Relaxed structures: Ga4N3P

One point defect at a time was put into Ga4N3P: P vacancy; Ga vacancy (site 2 of 4). The perfect cell has 32 atoms. Its lattice was held, and the atoms relaxed.

Ga4N3P (R3m), relaxed in r2SCAN+SOC:
{"group": "R3m", "cell": {"a": 3.335, "c": 33.224}, "sites": [["Ga", "3a", 0, 0, 0.2536], ["Ga", "3a", 0, 0, 0.5106], ["Ga", "3a", 0, 0, 0.7405], ["Ga", "3a", 0, 0, 0.9969], ["N", "3a", 0, 0, 0.0558], ["N", "3a", 0, 0, 0.3123], ["N", "3a", 0, 0, 0.5691], ["P", "3a", 0, 0, 0.8111]]}

A neutral P vacancy in Ga4N3P (R3m), 32-atom cell, relaxed in r2SCAN:
{"group": "R3m", "cell": {"a": 6.669, "c": 33.225}, "sites": [["Ga", "3a", 0, 0, 0.0025], ["Ga", "3a", 0, 0, 0.2599], ["Ga", "3a", 0, 0, 0.4897], ["Ga", "3a", 0, 0, 0.7487], ["Ga", "9b", 0.0003, 0.5002, 0.2586], ["Ga", "9b", 0.0004, 0.5002, 0.7461], ["Ga", "9b", 0.1676, 0.3351, 0.3365], ["Ga", "9b", 0.1914, 0.3828, 0.8239], ["N", "3a", 0, 0, 0.4309], ["N", "3a", 0, 0, 0.6889], ["N", "3a", 0, 0, 0.9437], ["N", "9b", 0.1667, 0.3335, 0.0206], ["N", "9b", 0.1677, 0.3355, 0.2772], ["N", "9b", 0.1683, 0.3366, 0.7647], ["P", "9b", 0.1693, 0.3387, 0.5211]]}

A neutral P vacancy in Ga4N3P (R3m), 32-atom cell, relaxed in PBEsol:
{"group": "R3m", "cell": {"a": 6.651, "c": 33.315}, "sites": [["Ga", "3a", 0, 0, 0.2512], ["Ga", "3a", 0, 0, 0.5104], ["Ga", "3a", 0, 0, 0.7396], ["Ga", "3a", 0, 0, 0.9974], ["Ga", "9b", 0.0001, 0.5001, 0.7415], ["Ga", "9b", 0.0019, 0.5009, 0.9968], ["Ga", "9b", 0.0518, 0.5259, 0.5096], ["Ga", "9b", 0.1668, 0.3337, 0.5872], ["N", "3a", 0, 0, 0.0562], ["N", "3a", 0, 0, 0.3111], ["N", "3a", 0, 0, 0.5691], ["N", "9b", 0.0002, 0.5001, 0.3127], ["N", "9b", 0.0018, 0.5009, 0.0562], ["N", "9b", 0.0032, 0.5016, 0.5686], ["P", "9b", 0.0069, 0.5034, 0.8121]]}

A neutral P vacancy in Ga4N3P (R3m), 32-atom cell, relaxed in r2SCAN+SOC:
{"group": "R3m", "cell": {"a": 6.669, "c": 33.224}, "sites": [["Ga", "3a", 0, 0, 0.0025], ["Ga", "3a", 0, 0, 0.2599], ["Ga", "3a", 0, 0, 0.4897], ["Ga", "3a", 0, 0, 0.7487], ["Ga", "9b", 0.0003, 0.5002, 0.2586], ["Ga", "9b", 0.0004, 0.5002, 0.7461], ["Ga", "9b", 0.1676, 0.3351, 0.3365], ["Ga", "9b", 0.1913, 0.3827, 0.8239], ["N", "3a", 0, 0, 0.4309], ["N", "3a", 0, 0, 0.6889], ["N", "3a", 0, 0, 0.9437], ["N", "9b", 0.1667, 0.3335, 0.0206], ["N", "9b", 0.1678, 0.3355, 0.2772], ["N", "9b", 0.1683, 0.3366, 0.7647], ["P", "9b", 0.1694, 0.3387, 0.5211]]}

A neutral Ga vacancy (site 2 of 4) in Ga4N3P (R3m), 32-atom cell, relaxed in r2SCAN:
{"group": "R3m", "cell": {"a": 6.669, "c": 33.225}, "sites": [["Ga", "3a", 0, 0, 0.0044], ["Ga", "3a", 0, 0, 0.2617], ["Ga", "3a", 0, 0, 0.4867], ["Ga", "9b", 0.0023, 0.5011, 0.2623], ["Ga", "9b", 0.0028, 0.5014, 0.4856], ["Ga", "9b", 0.0049, 0.5024, 0.7458], ["Ga", "9b", 0.1704, 0.3408, 0.3385], ["N", "3a", 0, 0, 0.43], ["N", "3a", 0, 0, 0.6817], ["N", "3a", 0, 0, 0.9446], ["N", "9b", 0.0022, 0.5011, 0.9443], ["N", "9b", 0.167, 0.334, 0.0205], ["N", "9b", 0.1808, 0.3617, 0.7646], ["P", "3a", 0, 0, 0.1905], ["P", "9b", 0.0002, 0.5001, 0.1897]]}

A neutral Ga vacancy (site 2 of 4) in Ga4N3P (R3m), 32-atom cell, relaxed in PBEsol:
{"group": "R3m", "cell": {"a": 6.651, "c": 33.315}, "sites": [["Ga", "3a", 0, 0, 0.5134], ["Ga", "3a", 0, 0, 0.7384], ["Ga", "3a", 0, 0, 0.9956], ["Ga", "9b", 0.0073, 0.5037, 0.9948], ["Ga", "9b", 0.1679, 0.3357, 0.0708], ["Ga", "9b", 0.168, 0.3359, 0.8481], ["Ga", "9b", 0.1691, 0.3382, 0.5875], ["N", "3a", 0, 0, 0.0553], ["N", "3a", 0, 0, 0.3183], ["N", "3a", 0, 0, 0.57], ["N", "9b", 0.0008, 0.5004, 0.3128], ["N", "9b", 0.0256, 0.5128, 0.5691], ["N", "9b", 0.1679, 0.3358, 0.3889], ["P", "3a", 0, 0, 0.8094], ["P", "9b", 0.0008, 0.5004, 0.8099]]}

A neutral Ga vacancy (site 2 of 4) in Ga4N3P (R3m), 32-atom cell, relaxed in r2SCAN+SOC:
{"group": "R3m", "cell": {"a": 6.669, "c": 33.224}, "sites": [["Ga", "3a", 0, 0, 0.0044], ["Ga", "3a", 0, 0, 0.2617], ["Ga", "3a", 0, 0, 0.4867], ["Ga", "9b", 0.0023, 0.5011, 0.2623], ["Ga", "9b", 0.0027, 0.5014, 0.4856], ["Ga", "9b", 0.0048, 0.5024, 0.7458], ["Ga", "9b", 0.1704, 0.3408, 0.3385], ["N", "3a", 0, 0, 0.43], ["N", "3a", 0, 0, 0.6817], ["N", "3a", 0, 0, 0.9446], ["N", "9b", 0.0022, 0.5011, 0.9443], ["N", "9b", 0.167, 0.334, 0.0205], ["N", "9b", 0.1809, 0.3618, 0.7646], ["P", "3a", 0, 0, 0.1905], ["P", "9b", 0.0001, 0.5001, 0.1897]]}
